Ti4PdHg (P4/mmm)

Ti4PdHg was modelled from Zr4PdAu (P4/mmm) by replacing Au by Hg, then replacing Zr by Ti.

We optimised the atoms and lattice with plane-wave r2SCAN in our DFT code, keeping the symmetry. For comparison we relaxed it with the hybrid HSE06 (our DFT code), PBEsol (our DFT code) and the machine-learned potential SevenNet-l3i5.

Computing times, on virtual CPUs of a shared AMD EPYC server
Method | k-points | One run
r2SCAN (our DFT code) | 11×11×3 | 30 s on 1 CPU
r2SCAN (VASP) | 11×11×3 | not given
PBEsol (our DFT code) | 11×11×3 | 20 s on 1 CPU
r2SCAN+rVV10 (VASP) | 11×11×3 | not given
TM (VASP) | 11×11×3 | not given
HSE06 (our DFT code) | 9×9×3 | 31 s on 4 CPUs
SevenNet-l3i5 | n/a | under 1 s on 1 CPU
One run is the wall time to compute the 6-atom cell from scratch, at fixed geometry with those k-points, plus any analysis of its bands, orbitals and charges, which differs between methods.

HSE06 tends to make a metal's bands too wide and its moments too large, so a GGA is often nearer to measurement. The density of states is a broadened average over interpolated bands, and can be 20% or more from the value at the Fermi level itself.

The crystal is tetragonal (P4/mmm). Its primitive cell in POSCAR format:
Ti4PdHg
1.0
3.1017 0 0
0 3.1017 0
0 0 10.6175
Ti Pd Hg
4 1 1
Direct
0 0 0.3179
0 0 0.6821
0.5 0.5 0.1541
0.5 0.5 0.8459
0 0 0
0.5 0.5 0.5

Property | r2SCAN | HSE06 | PBEsol | SevenNet-l3i5
Formation energy (eV/atom) | −0.293 | −0.328 | −0.309 | −0.324
Volume per atom (Å³) | 17.02 | 16.94 | 16.61 | 17.19
Bulk modulus (GPa) | n/a | 140 | 138 | 130
Density of states at E_F (states/eV per atom) | 0.71 | 0.49 | 0.79 | n/a
Shear modulus (GPa) | n/a | n/a | 57 | 25
Debye temperature from elasticity (K) | n/a | n/a | 341 | 232
Highest phonon at Γ (cm⁻¹) | 307 | 316 | 305 | 282

It has no band gap in r2SCAN, and the states at the Fermi level are mainly Ti d. It has none in HSE06 either.

At 0 K, r2SCAN finds no imaginary vibration at the zone centre.